Relaxed structures: Al2PAs

One point defect at a time was put into Al2PAs: P vacancy; As-on-P antisite; As vacancy. The perfect cell has 32 atoms. Its lattice was held, and the atoms relaxed.

A neutral P vacancy in Al2PAs (P-4m2), 32-atom cell, spin-polarized, relaxed in r2SCAN (VASP) (doubtful: the cell's symmetry or starting geometry may have kept it from a lower structure):
{"group": "I-42m", "cell": {"a": 11.146, "c": 11.144}, "sites": [["Al", "8i", 0.1203, 0.1203, 0.3955], ["Al", "8i", 0.1241, 0.1241, 0.8764], ["Al", "16j", 0.1242, 0.3728, 0.1226], ["As", "16j", 0.0008, 0.2462, 0.2561], ["P", "2a", 0, 0, 0], ["P", "4c", 0, 0.5, 0], ["P", "8i", 0.2479, 0.2479, 0.0011]]}

A neutral As-on-P antisite in Al2PAs (P-4m2), 32-atom cell, relaxed in r2SCAN (VASP):
{"group": "I-42m", "cell": {"a": 11.146, "c": 11.144}, "sites": [["Al", "8i", 0.1245, 0.1245, 0.8792], ["Al", "8i", 0.1282, 0.1282, 0.3762], ["Al", "16j", 0.1246, 0.3751, 0.6204], ["As", "2b", 0, 0, 0.5], ["As", "16j", 0.0001, 0.2509, 0.7509], ["P", "2a", 0, 0, 0], ["P", "4c", 0, 0.5, 0], ["P", "8i", 0.249, 0.249, 0.0001]]}

A neutral As vacancy in Al2PAs (P-4m2), 32-atom cell, spin-polarized, relaxed in r2SCAN (VASP):
{"group": "I-42m", "cell": {"a": 11.146, "c": 11.144}, "sites": [["Al", "8i", 0.1037, 0.1037, 0.8665], ["Al", "8i", 0.1312, 0.1312, 0.3756], ["Al", "16j", 0.1242, 0.3716, 0.1293], ["As", "2b", 0, 0, 0.5], ["As", "4c", 0, 0.5, 0], ["As", "8i", 0.236, 0.236, 0.9974], ["P", "16j", 0.001, 0.2487, 0.2537]]}
